Relaxed structures: Ga3Al5As8

One point defect at a time was put into Ga3Al5As8: Al vacancy (site 3 of 5); As vacancy (site 3 of 8); As vacancy (site 8 of 8). The perfect cell has 32 atoms. Its lattice was held, and the atoms relaxed.

Ga3Al5As8 (Pm), relaxed in r2SCAN:
{"group": "Pm", "cell": {"a": 8.03, "b": 4.015, "c": 11.333, "beta": 90.0}, "sites": [["Al", "1a", 0.0003, 0, 0.5], ["Al", "1a", 0.4997, 0, 0.5001], ["Al", "1a", 0.5, 0, 0.0003], ["Al", "1b", 0.7496, 0.5, 0.2503], ["Al", "1b", 0.7504, 0.5, 0.7504], ["As", "1a", 0.25, 0, 0.375], ["As", "1a", 0.2504, 0, 0.8749], ["As", "1a", 0.7499, 0, 0.8751], ["As", "1a", 0.7501, 0, 0.3752], ["As", "1b", 0.5, 0.5, 0.1249], ["As", "1b", 0.5002, 0.5, 0.625], ["As", "1b", 0.9997, 0.5, 0.1249], ["As", "1b", 0.9997, 0.5, 0.6247], ["Ga", "1a", 0.0007, 0, 0.9998], ["Ga", "1b", 0.2495, 0.5, 0.7499], ["Ga", "1b", 0.2498, 0.5, 0.2496]]}

Ga3Al5As8 (Pm), relaxed in PBEsol:
{"group": "Pm", "cell": {"a": 8.026, "b": 4.013, "c": 11.316, "beta": 90.0}, "sites": [["Al", "1a", 0.0004, 0, 0.5], ["Al", "1a", 0.4996, 0, 0.5001], ["Al", "1a", 0.5, 0, 0.0003], ["Al", "1b", 0.7497, 0.5, 0.2501], ["Al", "1b", 0.7503, 0.5, 0.7504], ["As", "1a", 0.2499, 0, 0.3747], ["As", "1a", 0.2502, 0, 0.8748], ["As", "1a", 0.7501, 0, 0.3752], ["As", "1a", 0.7502, 0, 0.8753], ["As", "1b", 0, 0.5, 0.6248], ["As", "1b", 0.4997, 0.5, 0.125], ["As", "1b", 0.4998, 0.5, 0.6252], ["As", "1b", 0, 0.5, 0.1247], ["Ga", "1a", 0.0009, 0, 0.9998], ["Ga", "1b", 0.2494, 0.5, 0.75], ["Ga", "1b", 0.2496, 0.5, 0.2496]]}

A neutral Al vacancy (site 3 of 5) in Ga3Al5As8 (Pm), 32-atom cell, spin-polarized, relaxed in r2SCAN:
31
Lattice="0 -8.0309 0 8.03 -4.0154 0 0.0001 4.0154 11.3335" pbc="T T T"
Al 4.013 -8.031 0.009
Ga 0.005 -4.015 0.004
Ga 8.015 -4.015 0.004
As 0.005 -6.024 1.435
As 4.013 -6.018 1.415
As 0.005 -2.007 1.435
As 4.013 -2.013 1.415
Ga 6.007 -10.02 2.854
Al 2.029 -6.046 2.872
Ga 6.007 -6.042 2.854
Al 2.029 -1.984 2.872
As 1.987 -4.015 4.242
As 6.042 -4.015 4.234
As 5.971 -8.031 4.284
As 2.066 0 4.301
Al 4.02 -4.015 5.633
Al 7.999 -8.031 5.679
Al 0.032 0 5.668
As 4.016 -6.021 7.039
As 4.016 -2.009 7.039
As -0.001 -2.005 7.085
As -0.001 2.005 7.085
Al 2.024 -6.023 8.478
Ga 6 -6.025 8.466
Al 2.024 -2.008 8.478
Ga 6 -2.006 8.466
As 2.006 -4.015 9.923
As 6.019 -4.015 9.92
As 2.011 0 9.908
As 6.017 0 9.906
Al 4.014 0 11.33

A neutral Al vacancy (site 3 of 5) in Ga3Al5As8 (Pm), 32-atom cell, spin-polarized, relaxed in PBEsol (doubtful):
31
Lattice="0 -8.026 0 8.0256 -4.013 0.0001 0.0001 4.013 11.3162" pbc="T T T"
Al 4.01 -8.026 0.006
Ga 0.002 -4.013 0
Al 4.014 -4.013 -0.001
Ga 8.01 -4.013 0.002
As 8.023 -10.032 1.441
As 4.011 -6.016 1.422
As 8.023 -6.02 1.441
As 4.011 -2.01 1.422
Ga 5.997 -9.982 2.883
Al 2.024 -6.074 2.894
Ga 5.997 -6.07 2.883
Al 2.024 -1.952 2.894
As 1.985 -4.013 4.237
As 6.036 -4.013 4.23
As 5.838 -8.026 4.373
As 2.189 0 4.378
Al 7.966 -8.026 5.65
Al 0.062 0 5.634
Al 4.015 -4.013 5.666
As 4.026 -6.122 6.955
As 4.026 -1.904 6.955
As 0.001 -2.003 7.064
As 0.001 2.003 7.064
Al 2.046 -6.027 8.438
Ga 5.984 -6.025 8.431
Al 2.046 -1.999 8.438
Ga 5.984 -2.001 8.431
As 2.011 -4.013 9.887
As 6.01 -4.013 9.883
As 2.008 0 9.888
As 6.017 0 9.881

A neutral As vacancy (site 3 of 8) in Ga3Al5As8 (Pm), 32-atom cell, spin-polarized, relaxed in r2SCAN:
31
Lattice="0 -8.0309 0 8.03 -4.0154 0 0.0001 4.0154 11.3335" pbc="T T T"
Ga 8.003 -12.003 0.007
Ga 8.003 -8.074 0.007
As 3.986 -6.023 1.379
As 8.026 -6.023 1.395
As 4.022 -2.008 1.387
As 0 -6.023 1.47
Ga 6.021 -6.023 2.808
Al 2.001 -2.008 2.817
Ga 6.007 -2.008 2.85
Al 2.02 -6.023 2.858
As 6.009 -8.024 4.277
As 2.024 -4.005 4.274
As 6.009 -4.023 4.277
As 2.024 -0.01 4.274
Al 4.017 -4.002 5.731
Al 0.002 -3.936 5.658
Al 0.002 -0.079 5.658
Al 4.017 -0.013 5.731
As 3.835 -6.023 7.127
As 8.023 -6.023 7.152
As 4.217 -2.008 7.15
Ga 6.548 -2.008 8.386
Al 1.625 2.008 8.433
Ga 5.931 -6.023 8.547
Al 2.098 -2.008 8.507
As 1.957 -4.035 9.884
As 6.04 -3.981 9.883
As 1.957 0.019 9.884
As 6.04 -0.034 9.883
Al 4.007 -4.019 11.279
Al 4.007 0.003 11.279

A neutral As vacancy (site 3 of 8) in Ga3Al5As8 (Pm), 32-atom cell, spin-polarized, relaxed in PBEsol:
31
Lattice="0 -8.026 0 8.0256 -4.013 0.0001 0.0001 4.013 11.3162" pbc="T T T"
Ga 8.003 -12 0
Ga 8.003 -8.065 0
As 3.997 -6.019 1.38
As 8.023 -6.019 1.392
As 4.018 -2.006 1.394
As 0.003 -6.019 1.456
Ga 6.038 -6.019 2.828
Al 1.988 -2.006 2.833
Ga 6.009 -2.006 2.846
Al 2.025 -6.019 2.852
As 6.032 -8.032 4.287
As 2.017 -4.013 4.282
As 6.032 -4.007 4.287
As 2.017 0 4.282
Al 0.018 -4.019 5.717
Al 4.023 -4.002 5.715
Al 0.018 0.006 5.717
Al 4.023 -0.011 5.715
As 3.85 -6.019 7.115
As 8.016 -6.019 7.131
As 4.196 -2.006 7.138
Al 1.605 2.006 8.33
Ga 6.485 -2.006 8.35
Ga 5.938 -6.019 8.53
Al 2.078 -2.006 8.499
As 1.946 -4.057 9.844
As 1.946 0.044 9.844
As 6.037 -3.977 9.86
As 6.037 -0.036 9.86
Al 3.995 -4.021 11.255
Al 3.995 0.008 11.255

A neutral As vacancy (site 8 of 8) in Ga3Al5As8 (Pm), 32-atom cell, relaxed in r2SCAN:
31
Lattice="0 -8.0309 0 8.03 -4.0154 0 0.0001 4.0154 11.3335" pbc="T T T"
Al 4.015 -8.031 0.017
Ga 0.003 -4.015 0.01
Al 4.043 -4.015 0.041
Ga 7.994 -4.015 0.028
As 7.993 -10.021 1.46
As 4.062 -6.042 1.462
As 7.993 -6.04 1.46
As 4.062 -1.989 1.462
Al 2.014 -6.023 2.808
Al 2.014 -2.008 2.808
Ga 6.033 -9.91 3.033
Ga 6.033 -6.152 3.033
As 1.932 -4.015 4.232
As 2.073 0 4.234
As 6.024 -4.015 4.266
Al 7.836 -8.031 5.517
Al 4.17 -8.031 5.554
Al 3.992 -4.015 5.659
Al 0.017 0 5.666
As 4.041 -6.05 7.036
As 8.003 -6.06 7.025
As 4.041 -1.981 7.036
As 8.003 -1.971 7.025
Al 2.002 -6.02 8.463
Ga 6.03 -6.012 8.493
Al 2.002 -2.011 8.463
Ga 6.03 -2.018 8.493
As 2.014 -4.015 9.906
As 6.023 -4.015 9.919
As 2.01 0 9.905
As 6.016 0 9.908

A neutral As vacancy (site 8 of 8) in Ga3Al5As8 (Pm), 32-atom cell, relaxed in PBEsol:
31
Lattice="0 -8.026 0 8.0256 -4.013 0.0001 0.0001 4.013 11.3162" pbc="T T T"
Al 4.011 -8.026 0.022
Ga 0.002 -4.013 0.015
Al 4.045 -4.013 0.045
Ga 7.979 -4.013 0.031
As 7.983 -10.013 1.466
As 4.07 -6.04 1.473
As 7.983 -6.038 1.466
As 4.07 -1.986 1.473
Al 2.013 -6.019 2.811
Al 2.013 -2.007 2.811
Ga 6.033 -9.892 3.049
Ga 6.033 -6.16 3.049
As 1.908 -4.013 4.236
As 2.094 0 4.239
As 6.022 -4.013 4.266
Al 4.244 -8.026 5.497
Al 7.756 -8.026 5.459
Al 3.979 -4.013 5.659
Al 0.028 0 5.668
As 4.046 -6.061 7.016
As 7.992 -6.073 7.003
As 4.046 -1.965 7.016
As 7.992 -1.953 7.003
Al 2 -6.016 8.44
Al 2 -2.01 8.44
Ga 6.027 -6.004 8.476
Ga 6.027 -2.022 8.476
As 2.009 -4.013 9.894
As 6.021 -4.013 9.907
As 2.005 0 9.892
As 6.011 0 9.887
